Magnetic moments of V3Cr12Ni8B6 (Fm-3m)

The starting structure is that of V3Ni20B6 (Fm-3m), with the Ni on one of its sites replaced by Cr.

VASP relaxed the atoms and the lattice in PBE, with PBE PAW potentials (B, V_pv, Cr_pv, Ni_pv), a 520 eV cutoff, Gaussian smearing of 0.1 eV and 4×4×4 k-points along the computed cell's own vectors. The spins are collinear and spin–orbit coupling is left out, so no moment has an orbital part. An atom's moment is the part within a sphere round it, so the atoms' moments needn't add up to the cell's.

Computing times, on virtual CPUs of a shared Intel Xeon server
Method | k-points | Work | Runs | Total CPU time
PBE (VASP) | 4×4×4 | 1 cell of 29 atoms, relaxed | 2 | 2 h
A total includes any relaxation, mostly from another method's geometry, and further runs for band edges, spin states, other properties or references, whose cells and meshes can differ.

The PBE formation energy is against the pure elements, each relaxed by the same method, and has no fitted corrections. In a test on known compounds, such values lay typically 0.05 eV per atom from measured enthalpies, and over 0.18 in one case of ten. It doesn't show whether the crystal is stable against other compounds.

Property | Method and value
Net spin moment of the 29-atom cell | PBE gives 0.02 μB
Formation energy | PBE gives −0.151 eV/atom
Volume | PBE gives 10.37 Å³ per atom

In PBE the state given has no atom with a moment of 0.1 μB or more, and no gap or one of under 0.1 eV. Its spins started with sizes of 2.5 μB on V, 3 μB on Cr and 1.5 μB on Ni. The crystal was relaxed from a start with parallel spins. No antiparallel start was tried, and one might keep its moments. The relaxation kept the symmetry of the atoms and their starting spins. Any distortions of under 0.02 Å were then averaged out.

The crystal is cubic (Fm-3m). Its 29-atom cell in POSCAR format:
V3Cr12Ni8B6
1.0
0 5.3183 5.3183
5.3183 0 5.3183
5.3183 5.3183 0
B V Cr Ni
6 3 12 8
Direct
0.7298 0.7298 0.2702
0.2702 0.7298 0.2702
0.7298 0.2702 0.2702
0.2702 0.2702 0.7298
0.7298 0.2702 0.7298
0.2702 0.7298 0.7298
0 0 0
0.75 0.75 0.75
0.25 0.25 0.25
0 0 0.3525
0.6475 0 0.3525
0 0.6475 0.3525
0.6475 0.3525 0
0 0.3525 0
0 0.3525 0.6475
0.3525 0.6475 0
0.3525 0 0.6475
0.3525 0 0
0 0 0.6475
0 0.6475 0
0.6475 0 0
0.6177 0.6177 0.1469
0.6177 0.1469 0.6177
0.1469 0.6177 0.6177
0.6177 0.6177 0.6177
0.3823 0.3823 0.8531
0.3823 0.8531 0.3823
0.8531 0.3823 0.3823
0.3823 0.3823 0.3823

Spin moments in μB, in the same order of atoms:
PBE: 0.00 0.00 0.00 0.00 0.00 0.00 0.00 0.00 0.00 0.00 0.00 0.00 0.00 0.00 0.00 0.00 0.00 0.00 0.00 0.00 0.00 0.00 0.00 0.00 0.00 0.00 0.00 0.00 0.00